Computed properties of MgAg2Sn (P4/mmm)

The starting structure is a calculated one from the Alexandria database (agm001213596).

How was it computed?
Structure relaxed by r2SCAN in our DFT code. Relaxed separately: the hybrid HSE06 (our DFT code).

Computing times, on virtual CPUs of a shared Intel Xeon server
Method | k-points | One run
r2SCAN (our DFT code) | 9×9×9 | 58 s on 1 CPU
rSCAN (VASP) | 9×9×9 | not given
HISS (our DFT code) | 7×7×7 | 77 s on 2 CPUs
HSE06 (our DFT code) | 7×7×7 | 78 s on 2 CPUs
One run is the wall time to compute the 4-atom cell from scratch, at fixed geometry with those k-points, plus any analysis of its bands, orbitals and charges, which differs between methods.

The plasma energy is the unscreened one, from the bands' slopes on the Fermi surface, which was sampled on a fine grid of its own, and not on the k-mesh. It is not the plasmon's energy, which is shifted by transitions between bands. Among metals that have been measured, Drude fits to optical data mostly come within 10% of such values for simple and noble metals. They are up to about 40% lower for transition metals and their compounds, and lower still for strongly correlated ones. The mean over directions is a root mean square. The resistivity is only the part that phonons cause in a perfect, ordered crystal, by the Boltzmann equation with harmonic phonons and no thermal expansion. In tests, half of 74 compounds measured 1.1 to 2 times r2SCAN's value, or 1.2 to 2.1 times PBEsol's, in part from their defects. A quarter measured more, carbides often several times as much, and a few about a third less than was computed. The mean over directions is the inverse of the mean conductivity, and is near a polycrystal's value. HSE06 tends to make a metal's bands too wide and its moments too large, so a GGA is often nearer to measurement.

What does the calculation predict?
Property | r2SCAN | HSE06
Formation energy (eV/atom) | −0.073 | −0.123
Volume per atom (Å³) | 19.42 | 19.65
Resistivity from phonons at 300 K (mean over directions), in μΩ cm | 7.39 | n/a
Drude plasma energy (mean over directions), in eV | 7.72 | n/a

It has no band gap in r2SCAN. It has none in HISS or HSE06 either.

What is known of its stability?
At 0 K, r2SCAN finds no imaginary vibration in a supercell of 108 atoms.

Where are the atoms?
Tetragonal, P4/mmm (No. 123), with a = 4.298 Å, c = 4.206 Å
Mg 1a (0, 0, 0)
Ag 2e (0, 1/2, 1/2)
Sn 1c (1/2, 1/2, 0)